Relaxed structures: CdGeAs2

The amount of Cu in CdGeAs2 was varied, by putting it in place of one Cd atom in cells of 32 and 16 atoms. In each cell the atoms and the lattice relaxed.

Cu substituting for Cd in CdGeAs2 (I-42d), 12.5% Cu, relaxed in r2SCAN (VASP):
{"group": "I-4", "cell": {"a": 8.404, "c": 22.473}, "sites": [["As", "8g", 0.013, 0.2351, 0.1867], ["As", "8g", 0.014, 0.7344, 0.9381], ["As", "8g", 0.0142, 0.2526, 0.6947], ["As", "8g", 0.0146, 0.7392, 0.435], ["Cd", "2a", 0, 0, 0], ["Cd", "2b", 0, 0, 0.5], ["Cd", "2c", 0, 0.5, 0.25], ["Cd", "8g", 0.242, 0.7474, 0.627], ["Cu", "2d", 0, 0.5, 0.75], ["Ge", "4e", 0, 0, 0.2497], ["Ge", "4f", 0, 0.5, 0.0024], ["Ge", "8g", 0.2446, 0.2534, 0.6272]]}

Cu substituting for Cd in CdGeAs2 (I-42d), 12.5% Cu, relaxed in PBEsol (Quantum ESPRESSO):
{"group": "I-4", "cell": {"a": 8.321, "c": 22.675}, "sites": [["As", "8g", 0.011, 0.7363, 0.9378], ["As", "8g", 0.0124, 0.2367, 0.1868], ["As", "8g", 0.0127, 0.2562, 0.6944], ["As", "8g", 0.0127, 0.7406, 0.4353], ["Cd", "2a", 0, 0, 0], ["Cd", "2b", 0, 0, 0.5], ["Cd", "2c", 0, 0.5, 0.25], ["Cd", "8g", 0.2425, 0.7489, 0.6274], ["Cu", "2d", 0, 0.5, 0.75], ["Ge", "4e", 0, 0, 0.2502], ["Ge", "4f", 0, 0.5, 0.0021], ["Ge", "8g", 0.2438, 0.2534, 0.6268]]}

Cu substituting for Cd in CdGeAs2 (I-42d), 12.5% Cu, relaxed in N12 (VASP):
{"group": "I-4", "cell": {"a": 8.349, "c": 22.493}, "sites": [["As", "8g", 0.0128, 0.2356, 0.1868], ["As", "8g", 0.0131, 0.7351, 0.9379], ["As", "8g", 0.0137, 0.7393, 0.4352], ["As", "8g", 0.0142, 0.2531, 0.6944], ["Cd", "2a", 0, 0, 0], ["Cd", "2b", 0, 0, 0.5], ["Cd", "2c", 0, 0.5, 0.25], ["Cd", "8g", 0.2421, 0.7478, 0.6272], ["Cu", "2d", 0, 0.5, 0.75], ["Ge", "4e", 0, 0, 0.25], ["Ge", "4f", 0, 0.5, 0.0021], ["Ge", "8g", 0.2446, 0.2529, 0.6269]]}

Cu substituting for Cd in CdGeAs2 (I-42d), 25% Cu, relaxed in r2SCAN (VASP):
16
Lattice="2.9425 2.9373 -5.629 2.9425 2.9373 5.629 5.8672 -5.8567 0" pbc="T T T"
As 4.562 1.455 -4.259
As 7.288 -1.358 -4.082
Cd 2.938 0.004 -2.8
As 10.158 -1.497 -1.531
As 7.471 1.524 -1.531
As 7.317 -4.235 -1.376
As 4.427 -1.612 -1.376
Ge 8.772 -2.861 -0.007
Cd 5.959 0.015 0.003
Cd 11.67 0.012 0.003
Ge 8.856 2.888 -0.007
As 4.257 1.491 1.37
As 7.398 -1.552 1.547
Cu 5.872 -2.924 2.806
Ge 2.938 0.004 2.804
Ge 8.814 0.013 2.807

Cu substituting for Cd in CdGeAs2 (I-42d), 25% Cu, relaxed in PBEsol (Quantum ESPRESSO):
16
Lattice="2.9276 2.922 -5.6283 2.9276 2.922 5.6283 5.8374 -5.8261 0" pbc="T T T"
As 4.522 1.448 -4.258
As 7.273 -1.348 -4.081
Cd 2.923 0.004 -2.799
As 10.103 -1.471 -1.534
As 7.436 1.498 -1.534
As 7.276 -4.232 -1.373
As 4.407 -1.585 -1.373
Ge 8.728 -2.843 -0.008
Cd 5.933 0.02 0.004
Cd 11.606 0.007 0.004
Ge 8.811 2.87 -0.008
As 4.252 1.483 1.37
As 7.339 -1.547 1.548
Cu 5.842 -2.909 2.804
Ge 2.923 0.004 2.808
Ge 8.769 0.013 2.802

Cu substituting for Cd in CdGeAs2 (I-42d), 25% Cu, relaxed in N12 (VASP):
16
Lattice="2.9292 2.9247 -5.6098 2.9292 2.9247 5.6098 5.8387 -5.8296 0" pbc="T T T"
As 4.531 1.451 -4.244
As 7.25 -1.351 -4.069
Cd 2.924 0.005 -2.787
As 10.113 -1.489 -1.531
As 7.432 1.519 -1.531
As 7.282 -4.219 -1.365
As 4.405 -1.601 -1.365
Ge 8.74 -2.845 -0.006
Cd 5.938 0.017 0.002
Cd 11.608 0.013 0.002
Ge 8.805 2.874 -0.006
As 4.247 1.483 1.365
As 7.366 -1.544 1.541
Cu 5.844 -2.91 2.795
Ge 2.924 0.005 2.792
Ge 8.773 0.015 2.799
